Orthorhombic Co2Ni2AsP3 from first principles

Co2Ni2AsP3 was modelled from CoNiAs2 (Pmma; itself made from NiAs by substitution) by replacing 75% of the As by P in an ordered pattern.

GPAW relaxed the cell in PBEsol, with GPAW's PBE PAW data sets, plane waves to 650 eV, Gaussian smearing of 0.1 eV. That geometry also served for LAK (VASP). A copy was also relaxed with the machine-learned potential PET-OMat-S and PBE (VASP).

Computing times, on virtual CPUs of a shared server
Method | k-points | One run
PBEsol (GPAW) | 7×10×6 | 2.4 min on 6 CPUs
PBE (VASP) | 7×10×6 | not given
LAK (VASP) | 7×10×6 | not given
PET-OMat-S | n/a | under 1 s on 1 CPU
One run is the wall time to compute the 8-atom cell from scratch, at fixed geometry with those k-points, plus any analysis of its bands, orbitals and charges, which differs between methods.

A machine-learned potential finds that this structure, once disturbed, distorts and gains at least 18 meV per atom. The density of states is a broadened average over interpolated bands, and can be 20% or more from the value at the Fermi level itself. The properties listed below are for a state with no moment on Co or Ni. The formation energy's elemental references include orthorhombic P.

The crystal is orthorhombic, Pmm2 (No. 25), with a = 3.435 Å, b = 4.863 Å, c = 5.904 Å. Its sites are Co 2h (1/2, 0.256, 0.489); Ni 2g (0, 0.252, 0.010); P 1d (1/2, 1/2, 0.828), 1c (1/2, 0, 0.171), 1b (0, 1/2, 0.341); As 1a (0, 0, 0.662).

Property | Method and value
Formation energy (eV/atom) | PBEsol gives −0.472, PET-OMat-S gives −0.403, PBE gives −0.395
Volume per atom (Å³) | PBEsol gives 12.33, PET-OMat-S gives 12.69, PBE gives 12.73
Density of states within 0.4 eV of E_F (states/eV per atom) | PBEsol gives 0.57, LAK gives 0.51, PBE gives 0.60

It has no band gap in PBEsol, and the states at the Fermi level are mainly Co d and Ni d.

At 0 K, local-orbital LDA in the program CP2K finds it unstable, with imaginary vibration at the zone centre (down to 87i cm⁻¹).